Tetragonal Sr3Hf3In2C2 from first principles

The starting structure is that of Y3InC (Pm-3m), with Y replaced by equal parts of Sr and Hf in one ordered arrangement.

r2SCAN: meta-GGA DFT (VASP), gave the structure
PBEsol: plane-wave DFT (GPAW), relaxed for itself
PET-OMat-S: machine-learned potential, relaxed for itself
WC: plane-wave DFT with the Wu-Cohen GGA (Quantum ESPRESSO), at the r2SCAN geometry

Computing times, on virtual CPUs of a shared Intel Xeon server
Method | k-points | One run
r2SCAN (VASP) | 6×6×3 | not given
r2SCAN (GPAW) | 6×6×3 | 7.5 min on 8 CPUs
PBEsol (GPAW) | 6×6×3 | 87 s on 4 CPUs
WC (Quantum ESPRESSO) | 6×6×3 | not given
rSCAN (VASP) | 6×6×3 | not given
PET-OMat-S | n/a | under 1 s on 1 CPU
One run is the wall time to compute the 10-atom cell from scratch, at fixed geometry with those k-points, plus any analysis of its bands, orbitals and charges, which differs between methods.

A machine-learned potential finds that this structure, once disturbed, distorts and gains at least 27 meV per atom. The formation energy's elemental references include diamond-cubic C. The density of states is a broadened average over interpolated bands, and can be 20% or more from the value at the Fermi level itself.

The crystal is tetragonal (P-4m2). Its primitive cell in extended XYZ format, in Å:
10
Lattice="4.8277 0 0 0 4.8277 0 0 0 9.958" pbc="T T T"
C 2.414 2.414 2.153
C 2.414 2.414 7.805
Sr 0 2.414 2.621
Sr 2.414 0 7.337
Sr 2.414 2.414 4.979
In 0 0 0
In 0 0 4.979
Hf 2.414 0 2.187
Hf 2.414 2.414 0
Hf 0 2.414 7.771

At 0 K, PET-OMat-S finds it unstable, with imaginary vibration at the zone centre (down to 300i cm⁻¹).

Property | r2SCAN | PBEsol | PET-OMat-S | WC
Formation energy (eV/atom) | −0.102 | −0.011 | −0.005 | n/a
Volume per atom (Å³) | 23.21 | 22.59 | 23.61 | n/a
Density of states at E_F (states/eV per atom) | 0.25 | 0.34 | n/a | 0.35

It has no band gap in r2SCAN.